Crystal record: Sn2Si2CGe3 (Pm)

The starting structure is that of SiGe (F-43m), with 1/4 of the Ge replaced by C and 1/2 of the Si replaced by Sn in one ordered arrangement.

How was it computed?
PBEsol: plane-wave DFT (VASP), gave the structure
PET-OMat-S: machine-learned potential, relaxed for itself
LAK: meta-GGA DFT (VASP), at the PBEsol geometry

Computing times, on virtual CPUs of a shared server
Method | k-points | One run
PBEsol (VASP) | 6×9×5 | 2.3 min on 2 CPUs
LAK (VASP) | 6×9×5 | 3.4 min on 6 CPUs
PET-OMat-S | n/a | under 1 s on 1 CPU
One run is the wall time to compute the 8-atom cell from scratch, at fixed geometry with those k-points, plus any analysis of its bands, orbitals and charges, which differs between methods.

The density of states is a broadened average over interpolated bands, and can be 20% or more from the value at the Fermi level itself. The formation energy's elemental references include diamond-cubic C. The hardness isn't simulated, but is estimated as 0.151 times the shear modulus, by Teter's empirical rule. In tests on known covalent crystals, that was typically within 20% of the measured hardness, and at times 50% off. It leaves out the hardening of real samples by alloying, dopants and other defects.

Where are the atoms?
The crystal is monoclinic, Pm (No. 6), with a = 5.558 Å, b = 3.910 Å, c = 7.821 Å, β = 90.2°. Its sites are C 1a (0.221, 0, 0.229); Si 1a (0.027, 0, 0.030), 1b (0.524, 1/2, 0.762); Ge 1a (0.273, 0, 0.770), 1b (0.780, 1/2, 0.004), 1b (0.719, 1/2, 0.496); Sn 1a (0.020, 0, 0.475), 1b (0.435, 1/2, 0.233).

What is known of its stability?
At 0 K, PBEsol finds no imaginary vibration at the zone centre. In PBEsol it is unstable against its elements.

What does the calculation predict?
Formation energy (eV/atom): PBEsol gives 0.239, PET-OMat-S gives 0.244
Bulk modulus (GPa): PBEsol gives 79, PET-OMat-S gives 70
Vickers hardness estimate (GPa): PBEsol gives 7.4, PET-OMat-S gives 6.4
Density of states within 0.4 eV of E_F (states/eV per atom): PBEsol gives 0.08, LAK gives 0.03